Relaxed structures from a DFT study of interstitial F in Ta3N5 (Cmcm)

They can include metastable forms and reference structures, such as a clean host or a free molecule. Learned potentials proposed many of the starting structures, and made any amorphous part.

A periodic cell (FN50Ta30, charge -1), relaxed in HSE06:
81
Lattice="0 -10.2616 0 0 0 10.2984 -9.6807 -5.1308 0" pbc="T T T"
Ta -7.772 -11.62 0.603
Ta -3.848 -11.618 0.606
Ta -9.66 -6.514 0.611
Ta -1.965 -6.516 0.618
Ta -5.814 -6.45 0.601
N -5.813 -12.169 0.749
N -7.731 -7.117 0.74
N -1.915 -1.992 0.748
N -3.903 -7.123 0.756
N -0.031 -7.116 0.751
N -9.678 -14.917 1.201
N -7.92 -9.769 1.156
N -3.69 -9.771 1.151
N -1.957 -4.657 1.203
N -5.817 -4.584 1.188
Ta -5.831 -13.316 2.551
N -7.769 -12.67 2.551
F -5.793 -9.501 2.57
Ta -7.642 -8.275 2.554
Ta -4.025 -8.278 2.553
Ta -0.059 -8.25 2.553
N -9.644 -7.592 2.553
N -1.986 -7.6 2.553
N -5.83 -7.199 2.551
Ta -1.914 -3.117 2.554
N -3.863 -2.403 2.551
N -9.673 -14.918 3.909
N -1.953 -4.656 3.906
N -5.816 -4.583 3.92
N -7.932 -9.77 3.953
N -3.674 -9.77 3.96
N -5.817 -12.168 4.354
N -7.733 -7.119 4.367
N -3.905 -7.122 4.352
N -0.034 -7.118 4.355
N -1.919 -1.994 4.358
Ta -7.775 -11.617 4.51
Ta -3.855 -11.615 4.507
Ta -9.664 -6.514 4.5
Ta -1.968 -6.513 4.498
Ta -5.817 -6.448 4.51
Ta -0.01 -8.889 5.736
Ta -1.94 -3.757 5.739
Ta -5.814 -3.727 5.743
Ta -7.758 -8.886 5.751
Ta -3.869 -8.89 5.753
N -7.755 -13.392 5.884
N -5.811 -8.261 5.896
N -1.934 -8.274 5.909
N -3.868 -3.131 5.884
N -0.007 -3.146 5.909
N -1.949 -5.61 6.337
N -0.007 -0.478 6.339
N -7.724 -10.735 6.357
N -3.917 -10.735 6.356
N -5.81 -5.562 6.365
N -9.678 -12.949 7.704
N -5.811 -12.934 7.704
Ta -7.738 -12.261 7.705
Ta -3.868 -12.263 7.705
N -7.749 -7.795 7.703
N -3.869 -7.799 7.704
Ta -9.677 -7.133 7.706
Ta -5.798 -7.121 7.705
Ta -1.926 -7.133 7.708
N -1.943 -2.692 7.704
N -7.725 -10.734 9.049
N -3.898 -10.736 9.046
N -5.808 -5.563 9.038
N -1.944 -5.61 9.071
N 0.001 -0.477 9.066
N -7.755 -13.393 9.526
N -5.81 -8.264 9.51
N -1.934 -8.278 9.502
N -3.869 -3.134 9.523
N -0.006 -3.147 9.5
Ta -7.757 -8.888 9.653
Ta -3.87 -8.892 9.652
Ta -0.011 -8.889 9.669
Ta -1.942 -3.758 9.667
Ta -5.816 -3.727 9.658

A periodic cell (FN50Ta30, charge +3), relaxed in DD-RSH-CAM:
81
Lattice="0 -10.2616 0 0 0 10.2984 -9.6807 -5.1308 0" pbc="T T T"
Ta -3.889 -11.589 0.597
Ta -5.788 -6.473 0.587
Ta -1.921 -6.454 0.592
Ta -0.032 -1.33 0.587
Ta -7.759 -11.607 0.658
N -7.753 -7.078 0.73
N -3.864 -7.083 0.747
N -1.967 -1.946 0.743
N -5.819 -12.223 0.77
N 0 -7.068 0.767
N -9.676 -14.873 1.191
N -3.839 -9.753 1.201
N -7.799 -9.739 1.204
N -5.821 -4.62 1.212
N -1.975 -4.608 1.19
Ta -7.849 -8.207 2.512
Ta -3.799 -8.248 2.535
N -5.816 -7.523 2.534
Ta -1.982 -3.086 2.549
N -0.035 -2.401 2.539
N -7.74 -12.648 2.562
Ta -0.002 -8.238 2.576
N -1.917 -7.556 2.559
Ta -5.821 -3.123 2.559
N -3.909 -2.411 2.584
N -7.751 -9.705 3.875
N -3.902 -9.733 3.914
N -0.022 -9.742 3.918
N -1.911 -4.607 3.909
N -5.829 -4.658 3.981
Ta -5.805 -6.592 4.24
N -3.861 -7.062 4.342
N -5.846 -12.259 4.447
N -9.662 -12.223 4.413
Ta -7.77 -11.478 4.414
N -7.773 -7.1 4.362
N -1.944 -1.934 4.357
Ta -3.854 -11.573 4.502
Ta -1.931 -6.436 4.499
Ta -0.014 -1.324 4.52
Ta -5.669 -3.608 5.704
F -7.788 -13.489 5.795
Ta -0.194 -8.851 5.764
Ta -7.753 -8.807 5.793
Ta -3.946 -8.836 5.759
Ta -1.906 -3.719 5.754
N -1.998 -8.292 5.888
N -9.673 -8.238 5.9
N -5.83 -8.083 5.864
N -3.815 -3.081 5.882
N -7.741 -10.75 6.277
N -3.934 -10.686 6.34
N -1.942 -5.585 6.327
N -0.055 -0.442 6.348
N -5.14 -5.485 6.57
N -6.364 -5.386 6.641
N -9.634 -12.888 7.599
N -5.876 -12.878 7.607
Ta -3.872 -12.193 7.712
N -7.766 -7.864 7.72
N -3.848 -7.858 7.73
Ta -1.932 -7.082 7.727
N -1.948 -2.624 7.704
Ta -0.018 -1.962 7.709
Ta -7.745 -12.073 7.818
Ta -5.804 -7.134 7.808
N -7.734 -10.678 9.094
N -3.884 -10.701 9.069
N -9.664 -5.57 9.061
N -5.793 -5.575 9.09
N -1.936 -5.572 9.056
N -7.747 -13.349 9.53
N -5.805 -8.246 9.522
N -1.898 -8.236 9.503
N -3.913 -3.11 9.479
N -0.032 -3.109 9.522
Ta -3.836 -8.842 9.643
Ta -9.661 -13.991 9.68
Ta -7.79 -8.797 9.69
Ta -5.829 -3.701 9.703
Ta -1.972 -3.711 9.664

A periodic cell (FN50Ta30, charge +2, net moment 1 μB), relaxed in DD-RSH-CAM:
81
Lattice="0 -10.2616 0 0 0 10.2984 -9.6807 -5.1308 0" pbc="T T T"
Ta -3.895 -11.571 0.599
Ta -5.792 -6.46 0.6
Ta -1.924 -6.456 0.605
Ta -0.029 -1.331 0.599
Ta -7.753 -11.586 0.659
N -7.75 -7.067 0.732
N -3.869 -7.076 0.749
N -1.969 -1.935 0.745
N -5.822 -12.2 0.768
N 0 -7.057 0.77
N -7.764 -9.723 1.21
N -3.867 -9.738 1.206
N -0.009 -9.736 1.196
N -5.822 -4.604 1.2
N -1.968 -4.604 1.194
Ta -7.791 -8.179 2.539
Ta -1.972 -3.072 2.549
N -0.023 -2.384 2.543
N -7.75 -12.639 2.563
Ta -3.867 -8.216 2.556
Ta -0.02 -8.226 2.577
N -5.819 -7.469 2.578
N -1.933 -7.54 2.561
Ta -5.825 -3.105 2.567
N -3.907 -2.401 2.581
N -7.734 -9.712 3.879
N -3.929 -9.748 3.912
N -0.017 -9.746 3.916
N -5.823 -4.629 3.931
N -1.916 -4.609 3.904
N -3.86 -7.091 4.348
N -9.666 -12.227 4.421
Ta -7.759 -11.491 4.406
N -7.77 -7.121 4.372
Ta -5.805 -6.507 4.431
N -1.945 -1.94 4.361
N -5.85 -12.261 4.458
Ta -3.871 -11.588 4.505
Ta -1.941 -6.441 4.494
Ta -0.01 -1.332 4.517
Ta -5.675 -3.69 5.737
F -7.778 -13.511 5.788
Ta -3.938 -8.854 5.757
Ta -0.187 -8.856 5.762
Ta -7.756 -8.819 5.798
Ta -1.909 -3.728 5.751
N -1.991 -8.297 5.891
N -9.678 -8.241 5.902
N -5.828 -8.173 5.899
N -3.821 -3.103 5.891
N -7.761 -10.765 6.279
N -3.91 -10.703 6.343
N -1.932 -5.592 6.331
N -5.086 -5.568 6.415
N -0.063 -0.445 6.351
N -6.446 -5.5 6.457
N -9.628 -12.894 7.6
N -5.88 -12.887 7.598
Ta -3.862 -12.211 7.711
N -7.763 -7.852 7.721
N -3.842 -7.845 7.728
Ta -1.935 -7.08 7.732
N -1.94 -2.631 7.706
Ta -0.003 -1.96 7.713
Ta -7.744 -12.079 7.825
Ta -5.794 -7.083 7.757
N -7.733 -10.671 9.092
N -3.884 -10.698 9.063
N -9.658 -5.564 9.064
N -5.802 -5.555 9.073
N -1.934 -5.565 9.061
N -7.749 -13.343 9.535
N -5.802 -8.222 9.507
N -1.9 -8.234 9.509
N -3.908 -3.108 9.482
N -0.023 -3.104 9.531
Ta -3.851 -8.835 9.645
Ta -9.665 -13.987 9.682
Ta -7.766 -8.785 9.69
Ta -5.828 -3.703 9.687
Ta -1.964 -3.703 9.665

A periodic cell (FN50Ta30, charge +1), relaxed in DD-RSH-CAM:
81
Lattice="0 -10.2616 0 0 0 10.2984 -9.6807 -5.1308 0" pbc="T T T"
Ta -3.895 -11.56 0.6
Ta -5.79 -6.453 0.611
Ta -1.921 -6.453 0.608
Ta -0.026 -1.331 0.603
Ta -7.745 -11.579 0.661
N -7.75 -7.06 0.73
N -3.865 -7.067 0.747
N -1.968 -1.933 0.745
N -9.676 -12.183 0.769
N -5.819 -12.19 0.771
N -7.748 -9.718 1.201
N -3.877 -9.732 1.198
N -0.009 -9.735 1.197
N -5.821 -4.596 1.208
N -1.958 -4.6 1.197
Ta -7.76 -8.166 2.548
N -0.02 -2.377 2.539
N -7.751 -12.632 2.567
Ta -3.891 -8.201 2.56
Ta -0.023 -8.224 2.577
N -5.817 -7.476 2.568
N -1.927 -7.535 2.555
Ta -5.817 -3.099 2.596
Ta -1.963 -3.067 2.557
N -3.899 -2.395 2.586
N -3.941 -9.758 3.91
N -0.013 -9.75 3.915
N -7.734 -9.723 3.872
N -5.81 -4.614 3.914
N -1.928 -4.613 3.906
N -3.848 -7.118 4.341
N -9.667 -12.236 4.423
Ta -7.753 -11.497 4.411
N -7.785 -7.151 4.37
N -1.945 -1.947 4.365
N -5.851 -12.262 4.468
Ta -3.88 -11.6 4.515
Ta -1.955 -6.451 4.496
Ta -0.002 -1.343 4.518
Ta -5.81 -6.449 4.56
Ta -3.937 -8.859 5.743
F -7.774 -13.526 5.786
Ta -0.187 -8.858 5.759
Ta -7.756 -8.827 5.789
Ta -5.685 -3.752 5.788
Ta -1.92 -3.727 5.752
N -1.986 -8.307 5.901
N -5.829 -8.231 5.917
N -3.826 -3.105 5.903
N -0.004 -3.115 5.909
N -7.773 -10.774 6.283
N -3.89 -10.706 6.348
N -6.511 -5.562 6.346
N -5.029 -5.609 6.32
N -1.927 -5.592 6.328
N -0.061 -0.445 6.349
N -9.624 -12.898 7.601
N -5.883 -12.891 7.603
Ta -3.861 -12.209 7.707
N -7.768 -7.832 7.714
N -3.842 -7.818 7.73
Ta -1.942 -7.077 7.728
Ta -5.793 -7.021 7.715
N -1.944 -2.634 7.713
Ta -0.003 -1.958 7.709
Ta -7.745 -12.076 7.823
N -7.733 -10.666 9.088
N -3.89 -10.69 9.063
N -9.662 -5.56 9.065
N -1.931 -5.561 9.061
N -5.808 -5.539 9.076
N -7.751 -13.338 9.537
N -5.805 -8.203 9.497
N -1.902 -8.229 9.507
N -3.91 -3.105 9.485
N -0.02 -3.101 9.53
Ta -3.868 -8.821 9.637
Ta -9.667 -13.984 9.684
Ta -7.753 -8.773 9.683
Ta -5.83 -3.703 9.7
Ta -1.964 -3.699 9.668

A periodic cell (FN50Ta30, charge -1), relaxed in DD-RSH-CAM:
81
Lattice="0 -10.2616 0 0 0 10.2984 -9.6807 -5.1308 0" pbc="T T T"
Ta -7.771 -11.62 0.604
Ta -3.848 -11.618 0.608
Ta -9.659 -6.514 0.612
Ta -5.814 -6.451 0.602
Ta -1.965 -6.516 0.619
N -7.73 -7.118 0.742
N -1.915 -1.993 0.749
N -5.813 -12.17 0.75
N -3.904 -7.125 0.758
N -0.032 -7.117 0.753
N -9.678 -14.918 1.2
N -7.917 -9.77 1.156
N -3.694 -9.771 1.15
N -1.957 -4.658 1.203
N -5.817 -4.586 1.188
Ta -5.831 -13.319 2.551
N -7.769 -12.673 2.551
F -5.793 -9.493 2.57
Ta -7.639 -8.28 2.554
Ta -4.029 -8.284 2.553
Ta -0.06 -8.252 2.553
N -9.642 -7.595 2.552
N -1.988 -7.603 2.553
N -5.83 -7.198 2.551
Ta -1.913 -3.119 2.554
N -3.863 -2.406 2.551
N -9.673 -14.919 3.91
N -1.952 -4.657 3.906
N -5.816 -4.585 3.92
N -7.928 -9.77 3.954
N -3.677 -9.771 3.961
N -5.817 -12.17 4.353
N -7.733 -7.12 4.366
N -3.906 -7.124 4.35
N -0.034 -7.119 4.354
N -1.918 -1.995 4.356
Ta -7.775 -11.617 4.509
Ta -3.855 -11.616 4.505
Ta -9.664 -6.514 4.499
Ta -1.968 -6.513 4.497
Ta -5.817 -6.448 4.508
Ta -0.011 -8.888 5.737
Ta -1.94 -3.757 5.739
Ta -5.814 -3.727 5.744
Ta -7.758 -8.886 5.752
Ta -3.87 -8.89 5.754
N -7.755 -13.391 5.885
N -5.811 -8.26 5.898
N -1.935 -8.273 5.91
N -3.868 -3.13 5.885
N -0.007 -3.145 5.91
N -1.95 -5.609 6.337
N -0.007 -0.477 6.338
N -7.723 -10.734 6.356
N -3.918 -10.735 6.356
N -5.811 -5.561 6.364
N -9.678 -12.946 7.705
N -5.811 -12.932 7.704
Ta -7.738 -12.259 7.705
Ta -3.868 -12.26 7.705
N -7.749 -7.792 7.703
N -3.868 -7.797 7.704
Ta -9.676 -7.13 7.706
Ta -5.798 -7.118 7.705
Ta -1.926 -7.13 7.708
N -1.943 -2.69 7.704
N -7.724 -10.733 9.05
N -3.899 -10.735 9.047
N -5.808 -5.562 9.039
N -1.944 -5.609 9.072
N 0.001 -0.476 9.066
N -7.755 -13.392 9.525
N -5.81 -8.262 9.508
N -1.935 -8.277 9.501
N -3.868 -3.133 9.522
N -0.006 -3.146 9.499
Ta -7.757 -8.887 9.652
Ta -3.871 -8.892 9.65
Ta -0.011 -8.888 9.668
Ta -1.942 -3.757 9.666
Ta -5.817 -3.727 9.658
